Relaxed structures: Pt3PdGe2Si2

Hydrostatic pressure was applied to Pt3PdGe2Si2. The atoms and the lattice relaxed at each pressure.

Pt3PdGe2Si2 (Pm), at 2 GPa, relaxed in r2SCAN (VASP):
{"group": "Pm", "cell": {"a": 5.654, "b": 3.612, "c": 6.087, "beta": 90.11}, "sites": [["Ge", "1a", 0.1838, 0, 0.584], ["Ge", "1b", 0.8171, 0.5, 0.4149], ["Pd", "1a", 0.4972, 0, 0.2951], ["Pt", "1a", 0.0028, 0, 0.1846], ["Pt", "1b", 0.5046, 0.5, 0.706], ["Pt", "1b", 0.9973, 0.5, 0.8165], ["Si", "1a", 0.6845, 0, 0.9196], ["Si", "1b", 0.3126, 0.5, 0.0794]]}

Pt3PdGe2Si2 (Pm), at 2 GPa, relaxed in LDA (GPAW):
{"group": "Pm", "cell": {"a": 5.585, "b": 3.584, "c": 6.0, "beta": 90.13}, "sites": [["Ge", "1a", 0.183, 0, 0.5848], ["Ge", "1b", 0.8168, 0.5, 0.4126], ["Pd", "1a", 0.4999, 0, 0.2987], ["Pt", "1a", 0.0054, 0, 0.1833], ["Pt", "1b", 0.5017, 0.5, 0.7024], ["Pt", "1b", 0.9954, 0.5, 0.8174], ["Si", "1a", 0.683, 0, 0.9183], ["Si", "1b", 0.3148, 0.5, 0.0825]]}

Pt3PdGe2Si2 (Pm), at 4 GPa, relaxed in r2SCAN (VASP):
{"group": "Pm", "cell": {"a": 5.635, "b": 3.598, "c": 6.065, "beta": 90.12}, "sites": [["Ge", "1a", 0.1831, 0, 0.5836], ["Ge", "1b", 0.8177, 0.5, 0.4151], ["Pd", "1a", 0.4982, 0, 0.2961], ["Pt", "1a", 0.0038, 0, 0.1843], ["Pt", "1b", 0.5035, 0.5, 0.7049], ["Pt", "1b", 0.9964, 0.5, 0.8167], ["Si", "1a", 0.6835, 0, 0.9198], ["Si", "1b", 0.3137, 0.5, 0.0794]]}

Pt3PdGe2Si2 (Pm), at 4 GPa, relaxed in LDA (GPAW):
{"group": "Pm", "cell": {"a": 5.568, "b": 3.571, "c": 5.98, "beta": 90.14}, "sites": [["Ge", "1a", 0.1823, 0, 0.5846], ["Ge", "1b", 0.8174, 0.5, 0.4127], ["Pd", "1a", 0.5008, 0, 0.2995], ["Pt", "1a", 0.0062, 0, 0.183], ["Pt", "1b", 0.5008, 0.5, 0.7016], ["Pt", "1b", 0.9946, 0.5, 0.8177], ["Si", "1a", 0.6821, 0, 0.9185], ["Si", "1b", 0.3158, 0.5, 0.0825]]}

Pt3PdGe2Si2 (Pm), at 8 GPa, relaxed in r2SCAN (VASP):
{"group": "Pm", "cell": {"a": 5.6, "b": 3.57, "c": 6.026, "beta": 90.13}, "sites": [["Ge", "1a", 0.1818, 0, 0.5831], ["Ge", "1b", 0.8188, 0.5, 0.4153], ["Pd", "1a", 0.5, 0, 0.2977], ["Pt", "1a", 0.0055, 0, 0.1839], ["Pt", "1b", 0.5016, 0.5, 0.703], ["Pt", "1b", 0.9949, 0.5, 0.8172], ["Si", "1a", 0.6818, 0, 0.9203], ["Si", "1b", 0.3157, 0.5, 0.0794]]}

Pt3PdGe2Si2 (Pm), at 8 GPa, relaxed in LDA (GPAW):
{"group": "Pm", "cell": {"a": 5.535, "b": 3.546, "c": 5.943, "beta": 90.16}, "sites": [["Ge", "1a", 0.181, 0, 0.5842], ["Ge", "1b", 0.8184, 0.5, 0.4129], ["Pd", "1a", 0.5022, 0, 0.3009], ["Pt", "1a", 0.0077, 0, 0.1826], ["Pt", "1b", 0.4993, 0.5, 0.7], ["Pt", "1b", 0.9933, 0.5, 0.8181], ["Si", "1a", 0.6805, 0, 0.9189], ["Si", "1b", 0.3176, 0.5, 0.0825]]}
